Relaxed structures: Pt3In7

The amount of Hg in Pt3In7 was varied, by putting it in place of one In atom (4-fold site) in cells of 40 and 20 atoms. In each cell the atoms and the lattice relaxed.

Pt3In7 (Im-3m), relaxed in r2SCAN+rVV10 (VASP):
{"group": "Im-3m", "cell": {"a": 9.481}, "sites": [["In", "12d", 0, 0.25, 0.5], ["In", "16f", 0.1627, 0.1627, 0.1627], ["Pt", "12e", 0, 0, 0.3454]]}

Hg substituting for In (4-fold site) in Pt3In7 (Im-3m), 3.57% Hg, relaxed in PBEsol (VASP):
{"group": "P-4m2", "cell": {"a": 9.435, "c": 9.471}, "sites": [["Hg", "1c", 0.5, 0.5, 0.5], ["In", "1a", 0, 0, 0], ["In", "1b", 0.5, 0.5, 0], ["In", "1d", 0, 0, 0.5], ["In", "4j", 0, 0.2502, 0.7495], ["In", "4k", 0.2519, 0.5, 0.7444], ["In", "8l", 0.1626, 0.3367, 0.085], ["In", "8l", 0.1644, 0.3367, 0.4116], ["Pt", "2g", 0, 0.5, 0.5931], ["Pt", "2g", 0, 0.5, 0.9018], ["Pt", "4j", 0, 0.1549, 0.2498], ["Pt", "4k", 0.3438, 0.5, 0.2453]]}

Hg substituting for In (4-fold site) in Pt3In7 (Im-3m), 7.14% Hg, relaxed in PBEsol (VASP):
{"group": "I-4m2", "cell": {"a": 9.426, "c": 9.504}, "sites": [["Hg", "2d", 0, 0.5, 0.75], ["In", "2c", 0, 0.5, 0.25], ["In", "8i", 0, 0.2516, 0.5052], ["In", "16j", 0.162, 0.1639, 0.8373], ["Pt", "4e", 0, 0, 0.3466], ["Pt", "8i", 0, 0.3445, 0.0045]]}

Hg substituting for In (4-fold site) in Pt3In7 (Im-3m), 7.14% Hg, relaxed in r2SCAN+rVV10 (VASP):
{"group": "I-4m2", "cell": {"a": 9.459, "c": 9.541}, "sites": [["Hg", "2d", 0, 0.5, 0.75], ["In", "2c", 0, 0.5, 0.25], ["In", "8i", 0, 0.2516, 0.5053], ["In", "16j", 0.1618, 0.1638, 0.8374], ["Pt", "4e", 0, 0, 0.3461], ["Pt", "8i", 0, 0.3441, 0.0052]]}
